Computed properties of Ga4Al4P7Sb (Pm)

This crystal was modelled from Ga4Al4As7Sb (Pm; itself made from GaAs by substitution) by replacing As by P.

PBEsol: plane-wave DFT (VASP), gave the structure
HSE06@PBE: hybrid DFT (GPAW), at the PBEsol geometry
PET-MAD-S 1.6: machine-learned potential, relaxed for itself

Computing times, on virtual CPUs of a shared server
Method | k-points | One run
PBEsol (VASP) | 4×6×2 | not given
r2SCAN (VASP) | 4×6×2 | not given
HSE06@PBE (GPAW) | 2×3×1 | 56 s on 2 CPUs
PET-MAD-S 1.6 | n/a | under 1 s on 1 CPU
One run is the wall time to compute the 16-atom cell from scratch, at fixed geometry with those k-points, plus any analysis of its bands, orbitals and charges, which differs between methods.

The formation energy's elemental references include orthorhombic P.

Property | PBEsol | HSE06@PBE | PET-MAD-S 1.6
Band gap (eV) | 0.43 | 1.16 | n/a
Formation energy (eV/atom) | −0.420 | n/a | −0.560
Volume per atom (Å³) | 21.23 | n/a | 21.34
Bulk modulus (GPa) | n/a | n/a | 75

In PBEsol the gap is nearly direct; the valence edge is mainly Sb p and Ga p; the conduction edge is mainly P s, Ga p and Al p.

At 0 K, PET-MAD-S 1.6 finds no imaginary vibration in a supercell of 64 atoms.

The crystal is monoclinic, Pm (No. 6), with a = 6.785 Å, b = 3.918 Å, c = 12.976 Å, β = 100.1°. Its sites are Al 1b (0.249, 1/2, 0.2499), 1a (0.751, 0, 0.2541), 1a (0.501, 0, 0.4979), 1b (0.997, 1/2, 0.4969); Ga 1a (0.983, 0, 0.0053), 1b (0.525, 1/2, 0.0113), 1b (0.748, 1/2, 0.7500), 1a (0.246, 0, 0.7340); P 1b (0.568, 1/2, 0.1947), 1a (0.060, 0, 0.1906), 1a (0.813, 0, 0.4382), 1b (0.312, 1/2, 0.4374), 1b (0.056, 1/2, 0.6815), 1a (0.566, 0, 0.6841), 1b (0.814, 1/2, 0.9382); Sb 1a (0.312, 0, 0.9357).